Relaxed structures: C18H8N4Te2

In C18H8N4Te2 at 1 GPa, every Te atom was replaced by S or Se. Each began in the structure of C18H8N4Te2, and the atoms and the lattice relaxed at 1 GPa within its symmetry.

C18H8N4Te2 (C2/m), at 1 GPa, relaxed in HSE06+D3(BJ):
{"group": "C2/m", "cell": {"a": 10.715, "b": 18.633, "c": 3.3, "beta": 96.69}, "sites": [["C", "4i", 0.1317, 0.5, 0.6348], ["C", "8j", 0.0628, 0.1826, 0.5996], ["C", "8j", 0.0641, 0.3035, 0.5857], ["C", "8j", 0.0666, 0.4341, 0.5735], ["C", "8j", 0.1265, 0.3681, 0.6549], ["H", "8j", 0.1082, 0.1318, 0.6825], ["H", "8j", 0.2242, 0.3662, 0.7789], ["N", "8j", 0.1257, 0.2409, 0.6861], ["Te", "4i", 0.172, 0, 0.2265]]}

C18H8N4S2 (C2/m), at 1 GPa, relaxed in HSE06+D3(BJ):
{"group": "C2/m", "cell": {"a": 9.45, "b": 16.928, "c": 4.016, "beta": 90.15}, "sites": [["C", "4i", 0.1336, 0.5, 0.6869], ["C", "8j", 0.0589, 0.15, 0.6094], ["C", "8j", 0.0599, 0.2831, 0.6058], ["C", "8j", 0.0635, 0.4261, 0.598], ["C", "8j", 0.1199, 0.3551, 0.7017], ["H", "8j", 0.1028, 0.0945, 0.6953], ["H", "8j", 0.2119, 0.3534, 0.8624], ["N", "8j", 0.1181, 0.2146, 0.7155], ["S", "4i", 0.2085, 0, 0.1366]]}

C18H8N4Se2 (C2/m), at 1 GPa, relaxed in r2SCAN+D3(BJ):
{"group": "C2/m", "cell": {"a": 10.845, "b": 18.035, "c": 3.251, "beta": 97.92}, "sites": [["C", "4i", 0.1319, 0.5, 0.6363], ["C", "8j", 0.0627, 0.1711, 0.5997], ["C", "8j", 0.0643, 0.2964, 0.5854], ["C", "8j", 0.0665, 0.4315, 0.574], ["C", "8j", 0.1269, 0.3635, 0.655], ["H", "8j", 0.1087, 0.1187, 0.6836], ["H", "8j", 0.2244, 0.3615, 0.7788], ["N", "8j", 0.1263, 0.2317, 0.686], ["Se", "4i", 0.1937, 0, 0.2306]]}

C18H8N4Se2 (C2/m), at 1 GPa, relaxed in rVV10:
{"group": "C2/m", "cell": {"a": 10.823, "b": 18.141, "c": 3.287, "beta": 98.26}, "sites": [["C", "4i", 0.1329, 0.5, 0.6374], ["C", "8j", 0.0633, 0.1707, 0.5993], ["C", "8j", 0.065, 0.2963, 0.5857], ["C", "8j", 0.0671, 0.4315, 0.5748], ["C", "8j", 0.128, 0.3634, 0.656], ["H", "8j", 0.1097, 0.1182, 0.6824], ["H", "8j", 0.2265, 0.3614, 0.7807], ["N", "8j", 0.1278, 0.2314, 0.6857], ["Se", "4i", 0.1892, 0, 0.2264]]}

C18H8N4Se2 (C2/m), at 1 GPa, relaxed in HSE06+D3(BJ):
{"group": "C2/m", "cell": {"a": 11.119, "b": 17.885, "c": 3.231, "beta": 99.72}, "sites": [["C", "4i", 0.1296, 0.5, 0.6374], ["C", "8j", 0.0629, 0.1694, 0.5923], ["C", "8j", 0.0635, 0.2954, 0.5823], ["C", "8j", 0.0653, 0.4311, 0.5737], ["C", "8j", 0.1251, 0.3627, 0.6519], ["H", "8j", 0.1094, 0.1165, 0.6672], ["H", "8j", 0.2216, 0.3608, 0.7717], ["N", "8j", 0.1254, 0.2301, 0.6751], ["Se", "4i", 0.2002, 0, 0.2211]]}
